Relaxed structures from a DFT study of Au on C's site in SiC (F-43m)

They can include metastable forms and reference structures, such as a clean host or a free molecule. Learned potentials proposed many of the starting structures, and made any amorphous part.

A periodic cell (AuC71Si72, charge +1), relaxed in r2SCAN:
144
Lattice="-8.7134 -6.535 6.535 -8.7134 -6.535 -6.535 8.7134 -6.535 6.535" pbc="T T T"
Si -6.373 -6.697 -4.226
C -7.62 -7.652 -3.249
C -5.421 -5.447 -3.25
Si -10.88 -8.706 -2.183
Si -8.711 -6.546 -2.153
Si -6.519 -8.745 -2.146
Si -4.326 -6.551 -2.149
C -9.803 -11.975 -1.082
C -5.44 -11.98 -1.087
C -11.972 -9.8 -1.096
C -7.624 -9.812 -1.08
C -3.266 -9.803 -1.094
C -9.797 -7.631 -1.078
C -5.44 -7.628 -1.083
C -3.259 -5.443 -1.082
Si -8.711 -13.055 0.013
Si -10.884 -10.89 0
Si -6.53 -10.896 0.006
Si -2.193 -10.893 -0.006
Si -8.711 -8.718 0.008
Si -4.348 -8.714 0.01
Si -6.531 -6.537 0.006
Si -2.172 -6.536 0.006
Si -4.358 -4.359 0.004
Si -2.203 -2.211 -0.018
C -1.135 -9.75 1.029
C -9.802 -14.151 1.093
C -5.441 -14.156 1.088
C -11.975 -11.983 1.088
C -7.619 -11.976 1.093
C -3.262 -11.981 1.091
C -9.801 -9.807 1.09
C -5.44 -9.805 1.084
C -7.618 -7.629 1.09
C -3.277 -7.606 1.093
C 1.09 -7.624 1.093
C -5.449 -5.441 1.088
C -1.081 -5.444 1.081
C -3.268 -3.275 1.092
C 1.093 -3.277 1.087
C -1.101 -1.119 1.083
Au 0.846 -11.758 1.301
Si -10.883 -13.071 2.181
Si -6.53 -13.064 2.173
Si -2.192 -13.079 2.179
Si -13.049 -10.896 2.174
Si -8.709 -10.899 2.173
Si -4.364 -10.889 2.182
Si -10.891 -8.72 2.171
Si -6.525 -8.719 2.172
Si -2.198 -8.688 2.213
Si 2.189 -8.693 2.184
Si -8.711 -6.543 2.169
Si -4.361 -6.526 2.174
Si -0.001 -6.52 2.185
Si -2.166 -4.361 2.172
Si 2.18 -4.366 2.184
Si 0.007 -2.203 2.175
Si -0.466 -10.404 2.671
C -11.973 -14.165 3.27
C -7.624 -14.15 3.257
C -3.268 -14.165 3.267
C -9.8 -11.98 3.266
C -5.441 -11.986 3.266
C -1.143 -12.043 3.333
C -11.982 -9.805 3.266
C -7.614 -9.818 3.253
C -3.299 -9.799 3.273
C 1.155 -9.732 3.344
C -9.801 -7.635 3.26
C -5.442 -7.622 3.262
C -1.088 -7.585 3.275
C 3.273 -7.616 3.269
C -3.258 -5.443 3.255
C 1.094 -5.442 3.272
C -1.084 -3.269 3.267
C 3.271 -3.274 3.271
Si -6.52 -15.218 4.322
Si -8.714 -8.755 4.316
Si -6.529 -6.538 4.324
Si -4.324 -4.346 4.319
Si -10.881 -15.252 4.36
Si -8.711 -13.066 4.351
Si -4.35 -13.062 4.356
Si -10.891 -10.899 4.351
Si -6.525 -10.899 4.352
Si -2.199 -10.862 4.387
Si 2.189 -10.886 4.383
Si -4.367 -8.713 4.359
Si -0.022 -8.679 4.394
Si 4.349 -8.718 4.353
Si -2.175 -6.519 4.359
Si 2.178 -6.529 4.365
Si 0.001 -4.362 4.361
Si 4.36 -4.362 4.36
C -7.621 -16.321 5.415
C -9.797 -14.153 5.44
C -5.443 -14.157 5.442
C -7.618 -11.984 5.441
C 1.091 -11.98 5.45
C -9.8 -9.81 5.437
C -5.444 -9.808 5.449
C -7.607 -7.667 5.402
C -3.263 -7.625 5.444
C 5.443 -7.629 5.441
C -5.412 -5.46 5.41
C -3.282 -11.981 5.466
C -1.089 -9.797 5.488
C 3.275 -9.8 5.457
C 1.089 -7.596 5.47
Si -6.373 -17.3 6.367
Si -8.838 -6.711 6.352
Si -8.71 -15.227 6.528
Si -4.326 -15.221 6.518
Si -6.533 -13.068 6.535
Si -2.174 -13.065 6.536
Si -8.71 -10.902 6.527
Si -4.364 -10.898 6.545
Si 0 -10.885 6.549
Si -6.531 -8.744 6.532
Si 2.177 -8.704 6.538
Si -4.331 -6.538 6.532
Si 4.356 -6.535 6.534
Si -2.176 -8.71 6.551
C -5.423 -16.324 7.62
C -3.261 -14.154 7.628
C -5.452 -11.984 7.629
C -1.082 -11.987 7.627
C -3.262 -9.813 7.626
C 1.093 -9.796 7.626
C -5.417 -7.654 7.611
Si -4.359 -13.068 8.71
Si -2.17 -10.897 8.708
Si 2.181 -10.886 8.703
Si -4.326 -8.747 8.725
Si 0.001 -8.708 8.707
Si 4.359 -8.708 8.707
C -3.27 -11.979 9.792
C 1.093 -11.983 9.792
C -1.085 -9.803 9.798
C 3.272 -9.799 9.794
Si -2.205 -13.088 10.857
Si 0.005 -10.896 10.863
C -1.105 -11.985 11.946

A periodic cell (AuC71Si72, charge +3), relaxed in r2SCAN:
144
Lattice="-8.7134 -6.535 6.535 -8.7134 -6.535 -6.535 8.7134 -6.535 6.535" pbc="T T T"
Si -6.296 -6.775 -4.116
C -7.633 -7.657 -3.234
C -5.413 -5.438 -3.235
Si -10.882 -8.71 -2.183
Si -6.524 -8.76 -2.13
Si -4.311 -6.552 -2.132
Si -8.713 -6.534 -2.147
C -11.973 -9.797 -1.093
C -7.63 -9.819 -1.074
C -3.267 -9.803 -1.09
C -9.801 -7.625 -1.088
C -5.443 -7.628 -1.083
C -3.257 -5.44 -1.074
Si -8.714 -13.064 0.008
Si -10.883 -10.89 -0.003
Si -6.534 -10.902 0.008
Si -2.208 -10.893 0.002
Si -8.716 -8.72 0.006
Si -4.358 -8.719 0.006
Si -6.538 -6.538 0.006
Si -2.17 -6.532 0.007
Si -4.365 -4.362 0.007
Si -2.221 -2.227 -0.017
C -9.806 -14.157 1.09
C -5.441 -14.158 1.09
C -11.98 -11.98 1.086
C -7.625 -11.982 1.09
C -3.269 -11.979 1.091
Au 1.087 -11.982 1.088
C -9.806 -9.805 1.091
C -5.445 -9.805 1.089
C -1.122 -9.769 1.081
C -7.625 -7.628 1.087
C -3.28 -7.611 1.085
C 1.092 -7.623 1.086
C -1.08 -5.45 1.092
C -5.454 -5.447 1.09
C -3.275 -3.284 1.098
C 1.087 -3.27 1.089
C -1.121 -1.122 1.097
Si -10.887 -13.072 2.179
Si -6.533 -13.062 2.17
Si -2.208 -13.069 2.177
Si -13.04 -10.893 2.176
Si -8.716 -10.901 2.171
Si -4.366 -10.889 2.181
Si -10.894 -8.718 2.172
Si -6.536 -8.718 2.171
Si -2.224 -8.668 2.197
Si 2.177 -8.684 2.177
Si -8.712 -6.541 2.169
Si -4.367 -6.53 2.176
Si 0.005 -6.532 2.184
Si -2.167 -4.364 2.175
Si 2.175 -4.363 2.182
Si 0 -2.209 2.179
Si -0.24 -10.651 2.419
C -11.975 -14.165 3.272
C -3.265 -14.161 3.267
C -7.63 -14.144 3.253
C -9.808 -11.981 3.265
C -5.445 -11.981 3.267
C -1.122 -11.989 3.3
C -11.983 -9.802 3.268
C -7.62 -9.816 3.253
C -3.275 -9.799 3.273
C 1.098 -9.771 3.299
C -9.805 -7.629 3.26
C -5.449 -7.626 3.267
C -1.09 -7.621 3.273
C 3.267 -7.623 3.267
C -3.257 -5.454 3.256
C 1.092 -5.448 3.271
C -1.086 -3.271 3.269
C 3.269 -3.273 3.273
Si -6.522 -15.201 4.31
Si -4.357 -13.065 4.35
Si -8.728 -8.76 4.31
Si -6.538 -6.535 4.327
Si -4.31 -4.34 4.314
Si -10.884 -15.253 4.361
Si -8.716 -13.063 4.351
Si -10.892 -10.896 4.353
Si -6.536 -10.897 4.353
Si -2.223 -10.873 4.403
Si 2.178 -10.892 4.387
Si -4.366 -8.71 4.362
Si -0.013 -8.671 4.405
Si 4.348 -8.718 4.354
Si -2.177 -6.531 4.362
Si 2.181 -6.531 4.363
Si 0 -4.366 4.361
Si 4.356 -4.363 4.362
C -7.633 -16.305 5.412
C -9.803 -14.156 5.445
C -5.443 -14.153 5.441
C -7.625 -11.981 5.442
C 1.088 -11.979 5.447
C -9.803 -9.81 5.442
C -5.449 -9.805 5.446
C 3.268 -9.804 5.448
C -7.617 -7.657 5.414
C -3.269 -7.626 5.446
C 5.442 -7.63 5.441
C -5.415 -5.454 5.413
C -1.091 -5.448 5.449
C 3.272 -5.448 5.449
C -3.278 -11.987 5.458
C -1.092 -9.8 5.454
C 1.096 -7.613 5.461
Si -6.296 -17.187 6.294
Si -8.955 -6.775 6.293
Si -8.712 -15.217 6.534
Si -4.313 -15.204 6.516
Si -6.536 -13.062 6.529
Si -2.169 -13.065 6.538
Si -8.712 -10.901 6.533
Si -4.365 -10.895 6.539
Si 0.003 -10.887 6.544
Si -6.538 -8.744 6.536
Si -2.178 -8.709 6.54
Si 2.182 -8.711 6.543
Si -4.327 -6.534 6.535
Si 4.353 -6.539 6.534
C -5.414 -16.306 7.632
C -3.258 -14.145 7.628
C -5.453 -11.979 7.624
C -1.082 -11.981 7.623
C -3.257 -9.816 7.618
C 1.091 -9.8 7.626
C -5.414 -7.657 7.615
Si -4.367 -13.066 8.707
Si -2.17 -10.898 8.709
Si 2.176 -10.889 8.709
Si -4.313 -8.761 8.73
Si -0.001 -8.709 8.707
Si 4.357 -8.711 8.708
C -3.279 -11.976 9.788
C 1.087 -11.983 9.801
C -1.089 -9.802 9.8
C 3.271 -9.8 9.799
Si -2.223 -13.088 10.843
Si 0 -10.892 10.86
C -1.123 -11.972 11.947

A periodic cell (AuC71Si72, atomic moments summing to 0.5 μB), relaxed in r2SCAN:
144
Lattice="-8.7134 -6.535 6.535 -8.7134 -6.535 -6.535 8.7134 -6.535 6.535" pbc="T T T"
Si -6.321 -6.709 -4.177
C -9.794 -9.798 -3.27
C -7.615 -7.673 -3.226
C -5.367 -5.448 -3.204
Si -10.883 -8.709 -2.183
Si -8.71 -6.547 -2.164
Si -6.521 -8.749 -2.144
Si -4.308 -6.549 -2.134
C -9.805 -11.976 -1.088
C -11.977 -9.802 -1.098
C -7.621 -9.821 -1.072
C -3.27 -9.802 -1.097
C -9.799 -7.633 -1.081
C -5.437 -7.631 -1.08
C -3.242 -5.444 -1.064
Si -8.713 -13.056 0.008
Si -10.89 -10.892 -0.003
Si -6.529 -10.903 0.007
Si -2.189 -10.888 -0.011
Si -8.712 -8.722 0.005
Si -4.35 -8.713 0.009
Si -6.531 -6.537 0
Si -2.165 -6.535 0.014
Si -4.354 -4.357 0.006
Si -2.192 -2.198 -0.015
C -1.167 -9.724 1.044
C -9.806 -14.152 1.087
C -11.98 -11.985 1.086
C -7.622 -11.98 1.092
C -3.258 -11.981 1.089
C -9.806 -9.809 1.087
C -5.438 -9.81 1.085
C -7.619 -7.631 1.086
C -3.285 -7.599 1.094
C 1.09 -7.632 1.089
C -5.454 -5.438 1.087
C -1.071 -5.445 1.087
C -3.263 -3.272 1.091
C 1.092 -3.269 1.086
C -1.094 -1.102 1.079
Au 0.937 -11.871 1.278
Si -10.889 -13.072 2.179
Si -6.531 -13.066 2.171
Si -2.184 -13.075 2.179
Si -13.054 -10.901 2.181
Si -8.713 -10.901 2.169
Si -4.358 -10.892 2.181
Si -10.894 -8.721 2.169
Si -6.526 -8.721 2.168
Si -2.208 -8.682 2.198
Si 2.182 -8.708 2.18
Si -8.711 -6.546 2.167
Si -4.365 -6.523 2.17
Si 0.005 -6.531 2.184
Si -2.161 -4.358 2.171
Si 2.178 -4.361 2.182
Si 0.012 -2.186 2.175
Si -0.386 -10.504 2.563
C -7.618 -9.821 3.246
C -3.253 -5.443 3.249
C -11.968 -14.169 3.272
C -3.267 -14.164 3.265
C -7.628 -14.148 3.251
C -9.805 -11.98 3.265
C -5.441 -11.987 3.265
C -1.161 -12.03 3.348
C -11.981 -9.803 3.266
C -3.289 -9.8 3.273
C 1.138 -9.731 3.346
C -9.805 -7.635 3.254
C -5.444 -7.625 3.257
C -1.089 -7.601 3.273
C 3.269 -7.623 3.265
C 1.094 -5.445 3.272
C 3.273 -3.277 3.27
Si -6.531 -15.222 4.322
Si -8.715 -13.067 4.349
Si -6.528 -10.897 4.348
Si -8.713 -8.75 4.315
Si -6.531 -6.542 4.326
Si -4.325 -4.352 4.319
Si -10.882 -15.254 4.358
Si -4.354 -13.068 4.357
Si -10.891 -10.896 4.356
Si -2.201 -10.874 4.386
Si 2.194 -10.89 4.371
Si -4.365 -8.714 4.356
Si -0.014 -8.689 4.388
Si 4.349 -8.719 4.353
Si -2.175 -6.525 4.355
Si 2.179 -6.534 4.364
Si 0.003 -4.36 4.36
Si 4.358 -4.364 4.354
C -7.627 -16.316 5.4
C -9.798 -14.156 5.44
C -5.448 -14.161 5.439
C -7.622 -11.983 5.437
C 1.093 -11.982 5.442
C -9.798 -9.806 5.437
C -5.448 -9.805 5.446
C -7.612 -7.669 5.388
C -3.263 -7.627 5.44
C 5.443 -7.629 5.436
C -5.403 -5.463 5.394
C 3.276 -5.449 5.447
C -3.289 -11.982 5.466
C -1.09 -9.8 5.472
C 3.274 -9.8 5.456
C 1.087 -7.599 5.468
Si -8.85 -6.669 6.316
Si -6.398 -17.327 6.353
Si -8.717 -15.238 6.528
Si -4.34 -15.235 6.521
Si -6.539 -13.073 6.53
Si -2.179 -13.07 6.533
Si -8.707 -10.895 6.528
Si -4.368 -10.897 6.542
Si 0.001 -10.889 6.538
Si -6.531 -8.728 6.533
Si -2.176 -8.714 6.542
Si 2.178 -8.705 6.537
Si -4.338 -6.543 6.53
Si 4.361 -6.536 6.534
C -5.434 -16.34 7.616
C -3.268 -14.159 7.623
C -5.462 -11.983 7.621
C -1.082 -11.991 7.62
C -3.255 -9.821 7.621
C 1.09 -9.797 7.623
C -5.39 -7.677 7.616
C 3.274 -7.622 7.623
Si -4.371 -13.07 8.701
Si -2.17 -10.902 8.701
Si 2.177 -10.886 8.704
Si -4.32 -8.752 8.72
Si -0.004 -8.708 8.702
Si 4.359 -8.71 8.708
C -3.284 -11.982 9.775
C 1.089 -11.984 9.792
C -1.089 -9.802 9.79
C 3.271 -9.799 9.793
Si -2.216 -13.082 10.844
Si -0.005 -10.893 10.861
C -1.144 -11.978 11.907

A periodic cell (AuC71Si72, charge +2, atomic moments summing to 0.5 μB), relaxed in r2SCAN:
144
Lattice="-8.7134 -6.535 6.535 -8.7134 -6.535 -6.535 8.7134 -6.535 6.535" pbc="T T T"
Si -6.348 -6.73 -4.163
C -5.446 -9.807 -3.262
C -7.633 -7.653 -3.234
C -5.42 -5.436 -3.238
Si -10.881 -8.708 -2.182
Si -6.527 -8.75 -2.138
Si -4.321 -6.55 -2.141
C -9.805 -11.978 -1.088
C -11.97 -9.799 -1.1
C -7.628 -9.816 -1.075
C -3.263 -9.805 -1.09
C -9.803 -7.629 -1.079
C -5.443 -7.629 -1.083
C -3.255 -5.443 -1.079
Si -8.716 -13.056 0.012
Si -10.886 -10.889 -0.003
Si -6.532 -10.899 0.006
Si -2.198 -10.894 0.006
Si -8.715 -8.72 0.008
Si -4.354 -8.719 0.004
Si -6.535 -6.539 0.007
Si -2.166 -6.536 0.002
Si -4.359 -4.36 0.002
Si -2.206 -2.21 -0.017
C -9.806 -14.155 1.091
C -5.44 -14.155 1.087
C -11.978 -11.983 1.087
C -7.622 -11.978 1.089
C -3.266 -11.982 1.091
Au 1.064 -11.854 1.106
C -9.805 -9.807 1.091
C -5.439 -9.807 1.086
C -1.127 -9.77 1.091
C -7.622 -7.63 1.089
C -3.277 -7.612 1.083
C 1.09 -7.626 1.09
C -5.449 -5.444 1.087
C -1.074 -5.447 1.08
C -3.268 -3.275 1.088
C 1.091 -3.272 1.088
C -1.106 -1.108 1.093
Si -10.886 -13.072 2.182
Si -6.531 -13.06 2.168
Si -2.201 -13.067 2.187
Si -13.047 -10.895 2.172
Si -8.713 -10.901 2.171
Si -4.359 -10.89 2.182
Si -10.892 -8.721 2.174
Si -6.529 -8.721 2.169
Si -2.218 -8.673 2.196
Si 2.172 -8.699 2.177
Si -8.711 -6.542 2.171
Si -4.358 -6.529 2.169
Si 0.002 -6.532 2.181
Si -2.157 -4.358 2.161
Si 2.173 -4.364 2.187
Si 0.005 -2.2 2.176
Si -0.281 -10.665 2.49
C -7.625 -14.143 3.247
C -7.615 -9.82 3.25
C -3.235 -5.449 3.233
C -11.975 -14.163 3.274
C -3.267 -14.161 3.269
C -9.803 -11.983 3.267
C -5.44 -11.982 3.265
C -11.982 -9.806 3.267
C -3.277 -9.798 3.278
C 1.094 -9.752 3.331
C -9.803 -7.631 3.261
C -5.441 -7.629 3.256
C -1.09 -7.618 3.274
C 3.263 -7.629 3.267
C 1.087 -5.447 3.274
C -1.084 -3.266 3.264
C -1.179 -11.997 3.365
Si -6.521 -15.206 4.308
Si -8.717 -8.756 4.311
Si -6.524 -6.538 4.319
Si -4.293 -4.346 4.29
Si -10.882 -15.255 4.36
Si -8.71 -13.068 4.351
Si -4.357 -13.065 4.357
Si -0.009 -13.069 4.391
Si -10.89 -10.897 4.352
Si -6.53 -10.898 4.352
Si -2.241 -10.88 4.425
Si 2.174 -10.889 4.387
Si -4.365 -8.709 4.361
Si -0.012 -8.665 4.411
Si 4.35 -8.72 4.353
Si -2.175 -6.528 4.357
Si 2.178 -6.532 4.362
Si -0.002 -4.36 4.361
Si 4.358 -4.362 4.361
C -7.624 -16.304 5.396
C -9.795 -14.165 5.446
C -5.444 -14.156 5.44
C -7.619 -11.983 5.44
C -9.8 -9.807 5.439
C -5.447 -9.804 5.448
C -7.609 -7.664 5.4
C -3.265 -7.626 5.444
C 5.443 -7.628 5.439
C -5.358 -5.463 5.354
C 3.271 -5.447 5.446
C -3.299 -11.986 5.482
C 1.088 -11.981 5.453
C -1.097 -9.796 5.462
C 3.268 -9.802 5.451
C 1.092 -7.601 5.471
Si -6.274 -17.239 6.252
Si -8.886 -6.735 6.324
Si -8.706 -15.234 6.539
Si -4.318 -15.213 6.517
Si -6.536 -13.068 6.532
Si -2.176 -13.066 6.543
Si -8.706 -10.899 6.526
Si -0.002 -10.886 6.544
Si -6.536 -8.738 6.533
Si -2.181 -8.708 6.545
Si 2.18 -8.707 6.542
Si -4.329 -6.534 6.527
Si 4.355 -6.536 6.532
Si -4.375 -10.895 6.553
C -5.415 -16.317 7.62
C -3.26 -14.152 7.631
C -5.46 -11.984 7.633
C -1.084 -11.982 7.626
C -3.263 -9.812 7.625
C 1.089 -9.797 7.624
C -5.42 -7.65 7.617
Si -4.367 -13.071 8.71
Si -2.173 -10.897 8.71
Si 2.18 -10.886 8.703
Si -4.324 -8.747 8.729
Si -0.001 -8.708 8.706
Si 4.362 -8.707 8.704
C -3.277 -11.979 9.791
C 1.094 -11.983 9.794
C -1.087 -9.803 9.797
C 3.277 -9.797 9.788
Si -2.211 -13.085 10.853
Si 0.006 -10.893 10.86
C -1.112 -11.973 11.949

A periodic cell (AuC35Si36, charge +3), relaxed in HSE06:
72
Lattice="0 -4.3567 8.7134 8.7134 0 4.3567 -4.3567 8.7134 0" pbc="T T T"
Au 1.085 1.084 1.091
C -1.122 3.305 1.081
Si -2.226 4.399 2.194
Si 0.037 6.49 2.185
Si 2.431 -0.248 2.429
Si -0.247 2.431 2.423
C 1.08 -1.118 3.303
C -1.117 1.09 3.303
C 3.304 1.099 3.298
C 1.101 3.301 3.295
C -1.09 5.445 3.277
C 3.265 5.437 3.262
C 1.092 7.615 3.265
Si 2.15 6.489 4.344
Si 0.001 0.009 4.384
Si 4.404 -0.006 4.393
Si 2.183 2.187 4.377
Si 6.512 2.184 4.358
Si -0.012 4.383 4.4
Si 4.352 4.352 4.354
Si -2.171 6.5 4.404
C 3.278 -1.087 5.447
C 1.084 1.109 5.436
C 3.271 3.271 5.445
C 5.428 5.457 5.441
C 5.459 1.101 5.46
C -1.095 3.271 5.455
C -3.277 5.433 5.459
C 1.103 5.44 5.45
C 3.235 7.599 5.453
Si -0.004 -2.176 6.511
Si 2.193 0.048 6.496
Si 6.523 0.012 6.538
Si -0.003 2.186 6.542
Si 4.358 2.193 6.536
Si -2.187 4.356 6.524
Si 2.189 4.351 6.542
Si 4.35 6.518 6.537
Si 0.047 6.551 6.508
C 1.079 -1.055 7.589
C 5.455 -1.083 7.622
C -1.091 1.091 7.623
C 3.274 1.094 7.617
C -3.265 3.234 7.596
C 1.09 3.267 7.621
C 5.441 3.275 7.632
C -1.06 5.44 7.592
C 3.266 5.449 7.626
Si 2.42 -1.932 8.466
Si 6.543 -2.173 8.708
Si 0 0.025 8.71
Si 4.393 0.036 8.694
Si -2.185 2.154 8.714
Si 2.179 2.179 8.7
Si 0.022 4.356 8.705
Si 4.344 4.358 8.714
Si 6.497 2.201 8.756
C 5.438 -3.261 9.784
C 3.302 -1.062 9.809
C 7.622 -1.085 9.802
C 1.103 1.076 9.793
C 5.448 1.085 9.814
C -1.058 3.233 9.791
C 3.26 3.261 9.797
Si 2.14 4.344 10.845
Si 4.385 -2.178 10.886
Si 2.182 0.012 10.883
Si 6.54 -0.003 10.899
Si 4.336 2.137 10.853
C 7.587 -3.257 11.948
C 5.445 -1.087 11.981
Si 4.103 4.109 12.818

A periodic cell (AuC35Si36, charge +2, net moment 1 μB), relaxed in HSE06:
72
Lattice="0 -4.3567 8.7134 8.7134 0 4.3567 -4.3567 8.7134 0" pbc="T T T"
Au 1.075 1.223 1.103
C -1.141 3.313 1.083
Si -2.226 4.397 2.193
Si 0.032 6.496 2.181
Si 2.383 -0.206 2.366
Si -0.306 2.422 2.473
C 1.079 -1.112 3.292
C 3.297 1.096 3.287
C 1.1 3.3 3.302
C -1.093 5.447 3.275
C 3.264 5.435 3.263
C 1.093 7.615 3.263
C -1.17 1.074 3.351
Si 2.162 6.499 4.341
Si -0.008 0.004 4.38
Si 4.394 -0.007 4.381
Si 2.18 2.184 4.37
Si 6.515 2.182 4.362
Si -0.011 4.381 4.393
Si 4.352 4.351 4.353
Si -2.173 6.51 4.392
C 3.279 -1.089 5.441
C 1.084 1.103 5.433
C 3.273 3.265 5.443
C 1.117 5.442 5.436
C 5.423 5.46 5.441
C 5.455 1.094 5.458
C -1.094 3.265 5.453
C -3.273 5.433 5.456
C 3.235 7.601 5.453
Si 0 -2.181 6.518
Si 2.194 0.039 6.498
Si 6.521 0.006 6.545
Si -0.002 2.181 6.539
Si 4.358 2.188 6.537
Si 2.19 4.35 6.535
Si -2.178 4.352 6.525
Si 0.057 6.542 6.494
Si 4.345 6.525 6.536
C -1.011 5.424 7.545
C 1.087 -1.062 7.584
C 5.45 -1.09 7.621
C -1.087 1.084 7.624
C 3.276 1.09 7.617
C -3.265 3.238 7.603
C 1.098 3.258 7.617
C 5.435 3.274 7.634
C 3.265 5.447 7.626
Si 2.468 -1.962 8.433
Si 6.541 -2.175 8.707
Si 0.004 0.012 8.714
Si 4.391 0.029 8.699
Si -2.182 2.155 8.712
Si 2.184 2.174 8.702
Si 0.025 4.348 8.696
Si 4.344 4.356 8.715
Si 6.484 2.192 8.768
C 5.44 -3.268 9.785
C 3.314 -1.064 9.808
C 7.621 -1.094 9.807
C 1.104 1.072 9.795
C 5.434 1.087 9.831
C -1.055 3.229 9.788
C 3.261 3.261 9.801
Si 4.383 -2.181 10.885
Si 2.182 0.001 10.883
Si 6.537 -0.006 10.9
Si 4.336 2.146 10.87
Si 2.149 4.345 10.856
C 7.596 -3.26 11.958
C 5.446 -1.093 11.982
Si 4.16 4.156 12.879

A periodic cell (AuC35Si36, charge +1), relaxed in HSE06:
72
Lattice="0 -4.3567 8.7134 8.7134 0 4.3567 -4.3567 8.7134 0" pbc="T T T"
C -1.157 3.324 1.054
Au 0.981 1.312 1.216
Si -2.22 4.386 2.189
Si 0.034 6.494 2.176
Si 2.37 -0.187 2.314
Si -0.419 2.524 2.582
C 1.088 -1.111 3.275
C 3.302 1.083 3.277
C 1.129 3.301 3.311
C -1.088 5.447 3.267
C 3.266 5.433 3.263
C 1.099 7.608 3.258
C -1.195 1.041 3.372
Si 4.356 4.346 4.349
Si 2.171 6.504 4.341
Si -0.008 -0.009 4.368
Si 4.394 -0.018 4.373
Si 2.189 2.174 4.362
Si 6.522 2.177 4.354
Si -0.01 4.367 4.382
Si -2.166 6.513 4.377
C 3.283 -1.097 5.439
C 1.09 1.09 5.428
C 3.279 3.256 5.439
C -3.264 5.428 5.448
C 1.12 5.444 5.434
C 5.422 5.462 5.437
C 3.245 7.607 5.446
C 5.459 1.086 5.454
C -1.088 3.256 5.458
Si 0.006 -2.189 6.518
Si 2.197 0.019 6.502
Si 6.527 -0.007 6.547
Si 0.003 2.175 6.535
Si 4.359 2.18 6.536
Si -2.168 4.341 6.526
Si 2.195 4.346 6.528
Si 0.052 6.535 6.499
Si 4.346 6.528 6.531
C -1.003 5.415 7.541
C 1.096 -1.081 7.584
C 5.447 -1.097 7.62
C -1.081 1.077 7.616
C 3.279 1.079 7.614
C -3.262 3.236 7.603
C 1.11 3.249 7.611
C 5.427 3.265 7.629
C 3.269 5.444 7.621
Si 2.432 -2.036 8.472
Si 6.544 -2.178 8.703
Si 0.006 -0.002 8.704
Si 4.389 0.015 8.699
Si -2.176 2.151 8.704
Si 2.191 2.165 8.699
Si 0.031 4.336 8.687
Si 4.346 4.349 8.709
Si 6.487 2.184 8.763
C 5.447 -3.278 9.783
C 3.314 -1.082 9.802
C 7.627 -1.104 9.807
C 1.109 1.06 9.791
C 5.425 1.082 9.837
C -1.045 3.219 9.777
C 3.265 3.255 9.8
Si 4.384 -2.188 10.881
Si 2.193 -0.011 10.884
Si 6.538 -0.011 10.896
Si 4.339 2.147 10.879
Si 2.16 4.338 10.86
C 7.607 -3.27 11.956
C 5.446 -1.101 11.977
Si 4.212 4.189 12.907

A periodic cell (AuC35Si36, net moment 1 μB), relaxed in HSE06:
72
Lattice="0 -4.3567 8.7134 8.7134 0 4.3567 -4.3567 8.7134 0" pbc="T T T"
C -1.164 3.34 1.055
Au 0.996 1.182 1.236
Si -2.219 4.39 2.187
Si 0.036 6.489 2.178
Si 2.425 -0.18 2.368
Si -0.367 2.499 2.524
C 1.097 -1.125 3.298
C 3.359 1.087 3.335
C 1.127 3.313 3.319
C -1.086 5.442 3.27
C 3.265 5.433 3.261
C 1.101 7.606 3.26
C -1.177 1.05 3.364
Si 6.528 2.181 4.349
Si 2.174 6.507 4.344
Si 0.002 -0.005 4.36
Si 4.415 -0.016 4.395
Si 2.199 2.177 4.359
Si -0.007 4.366 4.382
Si 4.357 4.353 4.35
Si -2.164 6.508 4.382
C 3.286 -1.099 5.446
C 1.095 1.097 5.426
C 3.282 3.264 5.445
C 1.113 5.448 5.44
C 5.419 5.469 5.439
C 3.246 7.612 5.437
C 5.48 1.09 5.468
C -1.089 3.256 5.455
C -3.267 5.424 5.454
Si -0.005 -2.184 6.512
Si 2.195 0.017 6.502
Si 6.542 -0.003 6.549
Si 0.002 2.178 6.532
Si 4.364 2.181 6.537
Si -2.175 4.337 6.528
Si 2.194 4.353 6.53
Si 0.042 6.533 6.511
Si 4.351 6.544 6.53
C -1.023 5.417 7.548
C 1.09 -1.075 7.577
C 5.447 -1.094 7.618
C -1.084 1.087 7.616
C 3.277 1.079 7.612
C -3.272 3.23 7.589
C 1.106 3.254 7.61
C 5.429 3.269 7.629
C 3.269 5.453 7.621
Si 2.369 -2.07 8.504
Si 6.539 -2.174 8.702
Si 0.002 -0.001 8.703
Si 4.378 0.005 8.699
Si -2.18 2.167 8.71
Si 2.188 2.164 8.697
Si 0.012 4.337 8.687
Si 4.346 4.353 8.708
Si 6.496 2.182 8.752
C 5.428 -3.275 9.77
C 3.299 -1.093 9.798
C 7.624 -1.092 9.8
C 1.115 1.056 9.791
C 5.423 1.079 9.825
C -1.027 3.205 9.786
C 3.259 3.255 9.792
Si 2.141 4.342 10.842
Si 4.377 -2.189 10.887
Si 2.194 -0.016 10.884
Si 6.537 -0.003 10.893
Si 4.338 2.148 10.875
C 7.558 -3.263 11.901
C 5.445 -1.092 11.975
Si 4.185 4.227 12.861
